Relaxed structures: Pb4SnSe5

Biaxial strain was applied to Pb4SnSe5 in the (0001) plane. Positive strain is tensile. Indices refer to the conventional cell of the ordered crystal (R-3m). On the cubic axes of the simpler crystal in which Sn and Pb aren't told apart, (0001) is of the type {111}. The atoms and the rest of the lattice relaxed, so that the only stress is the imposed one.

Pb4SnSe5 (R-3m), -1% biaxial strain in the (0001) plane, relaxed in PBEsol (VASP):
{"group": "R-3m", "cell": {"a": 4.25, "c": 53.176}, "sites": [["Pb", "6c", 0, 0, 0.101], ["Pb", "6c", 0, 0, 0.2997], ["Se", "3a", 0, 0, 0], ["Se", "6c", 0, 0, 0.1984], ["Se", "6c", 0, 0, 0.4007], ["Sn", "3b", 0, 0, 0.5]]}

Pb4SnSe5 (R-3m), -0.5% biaxial strain in the (0001) plane, relaxed in PBEsol (VASP):
{"group": "R-3m", "cell": {"a": 4.271, "c": 52.893}, "sites": [["Pb", "6c", 0, 0, 0.101], ["Pb", "6c", 0, 0, 0.2997], ["Se", "3a", 0, 0, 0], ["Se", "6c", 0, 0, 0.1984], ["Se", "6c", 0, 0, 0.4007], ["Sn", "3b", 0, 0, 0.5]]}

Pb4SnSe5 (R-3m), +0.5% biaxial strain in the (0001) plane, relaxed in PBEsol (VASP):
{"group": "R-3m", "cell": {"a": 4.314, "c": 52.327}, "sites": [["Pb", "6c", 0, 0, 0.101], ["Pb", "6c", 0, 0, 0.2997], ["Se", "3a", 0, 0, 0], ["Se", "6c", 0, 0, 0.1984], ["Se", "6c", 0, 0, 0.4007], ["Sn", "3b", 0, 0, 0.5]]}

Pb4SnSe5 (R-3m), +1% biaxial strain in the (0001) plane, relaxed in PBEsol (VASP):
{"group": "R-3m", "cell": {"a": 4.336, "c": 52.044}, "sites": [["Pb", "6c", 0, 0, 0.101], ["Pb", "6c", 0, 0, 0.2997], ["Se", "3a", 0, 0, 0], ["Se", "6c", 0, 0, 0.1984], ["Se", "6c", 0, 0, 0.4007], ["Sn", "3b", 0, 0, 0.5]]}

Pb4SnSe5 (R-3m), +1% biaxial strain in the (0001) plane, other dimensions held, relaxed in PBEsol (VASP):
{"group": "R-3m", "cell": {"a": 4.336, "c": 52.61}, "sites": [["Pb", "6c", 0, 0, 0.101], ["Pb", "6c", 0, 0, 0.2997], ["Se", "3a", 0, 0, 0], ["Se", "6c", 0, 0, 0.1984], ["Se", "6c", 0, 0, 0.4007], ["Sn", "3b", 0, 0, 0.5]]}
